Relaxed structures: Ba3SrPt2O9

In Ba3SrPt2O9, one Ba atom in 6 (9-fold site) was replaced by K, Ca or Cs. All runs used one cell of 30 atoms, in which the atoms and the lattice relaxed.

Ba3SrPt2O9 (P-3m1), relaxed in r2SCAN (VASP):
{"group": "P-3m1", "cell": {"a": 5.908, "c": 7.41}, "sites": [["Ba", "1a", 0, 0, 0], ["Ba", "2d", "1/3", "2/3", 0.3157], ["O", "3e", 0, 0.5, 0], ["O", "6i", 0.1803, 0.3606, 0.6942], ["Pt", "2d", "1/3", "2/3", 0.8453], ["Sr", "1b", 0, 0, 0.5]]}

Ba3SrPt2O9 (P-3m1), relaxed in PBEsol (VASP):
{"group": "P-3m1", "cell": {"a": 5.856, "c": 7.372}, "sites": [["Ba", "1a", 0, 0, 0], ["Ba", "2d", "1/3", "2/3", 0.686], ["O", "3e", 0, 0.5, 0], ["O", "6i", 0.1795, 0.3591, 0.3053], ["Pt", "2d", "1/3", "2/3", 0.1541], ["Sr", "1b", 0, 0, 0.5]]}

K substituting for Ba (9-fold site) in Ba3SrPt2O9 (P-3m1), 1 in 6, relaxed in r2SCAN (VASP):
30
Lattice="5.8873 0 0 -2.9436 5.0985 0 0 0 14.8675" pbc="T T T"
Ba 0 0 0.029
Pt 2.944 1.7 1.138
O 1.597 0.922 2.231
O 4.29 0.922 2.231
O 2.944 3.254 2.231
K 0 3.399 2.353
Sr 0 0 3.678
Ba 2.944 1.7 5.064
O 0 1.814 5.216
O -1.372 4.191 5.216
O 1.372 4.191 5.216
Pt 0 3.399 6.299
Ba 0 0 7.44
O -1.467 2.552 7.456
O 1.467 2.552 7.456
O 0 5.093 7.456
Pt 2.944 1.7 8.596
O 1.59 0.918 9.717
O 4.297 0.918 9.717
O 2.944 3.262 9.717
Ba 0 3.399 9.798
Sr 0 0 11.171
Ba 2.944 1.7 12.516
O 0 1.843 12.606
O -1.347 4.177 12.606
O 1.347 4.177 12.606
Pt 0 3.399 13.739
O 2.944 0.055 14.792
O 1.52 2.522 14.792
O 4.368 2.522 14.792

K substituting for Ba (9-fold site) in Ba3SrPt2O9 (P-3m1), 1 in 6, relaxed in PBEsol (VASP):
30
Lattice="5.8374 0 0 -2.9187 5.0553 0 0 0 14.809" pbc="T T T"
Ba 0 0 0.023
Pt 2.919 1.685 1.125
O 1.572 0.908 2.21
O 4.265 0.908 2.21
O 2.919 3.24 2.21
K 0 3.37 2.35
Sr 0 0 3.665
Ba 2.919 1.685 5.088
O 0 1.788 5.206
O -1.37 4.161 5.206
O 1.37 4.161 5.206
Pt 0 3.37 6.283
Ba 0 0 7.415
O -1.455 2.53 7.431
O 1.455 2.53 7.431
O 0 5.051 7.431
Pt 2.919 1.685 8.562
O 1.57 0.906 9.677
O 4.267 0.906 9.677
O 2.919 3.242 9.677
Ba 0 3.37 9.75
Sr 0 0 11.13
Ba 2.919 1.685 12.475
O 0 1.821 12.558
O -1.342 4.145 12.558
O 1.342 4.145 12.558
Pt 0 3.37 13.689
O 2.919 0.065 14.715
O 1.515 2.495 14.715
O 4.322 2.495 14.715

Ca substituting for Ba (9-fold site) in Ba3SrPt2O9 (P-3m1), 1 in 6, relaxed in r2SCAN (VASP):
30
Lattice="5.8672 0 0 -2.9336 5.0811 0 0 0 14.9883" pbc="T T T"
Ba 0 0 0.025
O -1.407 2.575 0.091
O 1.407 2.575 0.091
O 0 5.012 0.091
Pt 2.934 1.694 1.172
Ca 0 3.387 1.889
O 1.572 0.907 2.271
O 4.295 0.907 2.271
O 2.934 3.266 2.271
Sr 0 0 3.737
Ba 2.934 1.694 5.093
O 0 1.81 5.267
O -1.366 4.176 5.267
O 1.366 4.176 5.267
Pt 0 3.387 6.355
Ba 0 0 7.497
O -1.46 2.544 7.518
O 1.46 2.544 7.518
O 0 5.074 7.518
Pt 2.934 1.694 8.659
O 1.585 0.915 9.785
O 4.282 0.915 9.785
O 2.934 3.251 9.785
Ba 0 3.387 9.84
Sr 0 0 11.235
Ba 2.934 1.694 12.64
O 0 1.817 12.701
O -1.36 4.173 12.701
O 1.36 4.173 12.701
Pt 0 3.387 13.81

Ca substituting for Ba (9-fold site) in Ba3SrPt2O9 (P-3m1), 1 in 6, relaxed in PBEsol (VASP):
30
Lattice="5.8165 0 0 -2.9083 5.0373 0 0 0 14.9302" pbc="T T T"
Ba 0 0 0.032
O -1.388 2.557 0.097
O 1.388 2.557 0.097
O 0 4.961 0.097
Pt 2.908 1.679 1.153
Ca 0 3.358 1.878
O 1.551 0.895 2.25
O 4.266 0.895 2.25
O 2.908 3.247 2.25
Sr 0 0 3.717
Ba 2.908 1.679 5.104
O 0 1.783 5.253
O -1.364 4.146 5.253
O 1.364 4.146 5.253
Pt 0 3.358 6.334
Ba 0 0 7.466
O -1.447 2.523 7.49
O 1.447 2.523 7.49
O 0 5.029 7.49
Pt 2.908 1.679 8.621
O 1.565 0.903 9.743
O 4.252 0.903 9.743
O 2.908 3.23 9.743
Ba 0 3.358 9.78
Sr 0 0 11.19
Ba 2.908 1.679 12.6
O 0 1.793 12.655
O -1.356 4.141 12.655
O 1.356 4.141 12.655
Pt 0 3.358 13.758

Cs substituting for Ba (9-fold site) in Ba3SrPt2O9 (P-3m1), 1 in 6, relaxed in r2SCAN (VASP):
30
Lattice="5.9071 0 0 -2.9535 5.1157 0 0 0 14.9636" pbc="T T T"
Pt 2.954 1.705 1.095
O 1.598 0.923 2.181
O 4.309 0.923 2.181
O 2.954 3.27 2.181
Cs 0 3.41 2.488
Sr 0 0 3.706
Ba 2.954 1.705 5.234
O 0 1.805 5.3
O -1.391 4.213 5.3
O 1.391 4.213 5.3
Pt 0 3.41 6.373
Ba 0 0 7.511
O 2.954 0.001 7.525
O 1.478 2.557 7.525
O 4.43 2.557 7.525
Pt 2.954 1.705 8.677
O 1.598 0.923 9.793
O 4.309 0.923 9.793
O 2.954 3.27 9.793
Ba 0 3.41 9.878
Sr 0 0 11.239
Ba 2.954 1.705 12.565
O 0 1.854 12.661
O -1.348 4.189 12.661
O 1.348 4.189 12.661
Pt 0 3.41 13.795
O 2.954 0.071 14.832
O 1.538 2.522 14.832
O 4.369 2.522 14.832
Ba 0 0 14.944

Cs substituting for Ba (9-fold site) in Ba3SrPt2O9 (P-3m1), 1 in 6, relaxed in PBEsol (VASP):
30
Lattice="5.8547 0 0 -2.9274 5.0704 0 0 0 14.8889" pbc="T T T"
Pt 2.927 1.69 1.085
O 1.573 0.908 2.162
O 4.282 0.908 2.162
O 2.927 3.254 2.162
Cs 0 3.38 2.477
Sr 0 0 3.689
Ba 2.927 1.69 5.239
O 0 1.78 5.277
O -1.386 4.18 5.277
O 1.386 4.18 5.277
Pt 0 3.38 6.347
Ba 0 0 7.475
O 2.927 0.001 7.489
O 1.465 2.535 7.489
O 4.39 2.535 7.489
Pt 2.927 1.69 8.631
O 1.577 0.91 9.742
O 4.278 0.91 9.742
O 2.927 3.249 9.742
Ba 0 3.38 9.822
Sr 0 0 11.186
Ba 2.927 1.69 12.511
O 0 1.83 12.601
O -1.342 4.155 12.601
O 1.342 4.155 12.601
Pt 0 3.38 13.734
O 2.927 0.077 14.746
O 1.53 2.497 14.746
O 4.324 2.497 14.746
Ba 0 0 14.864
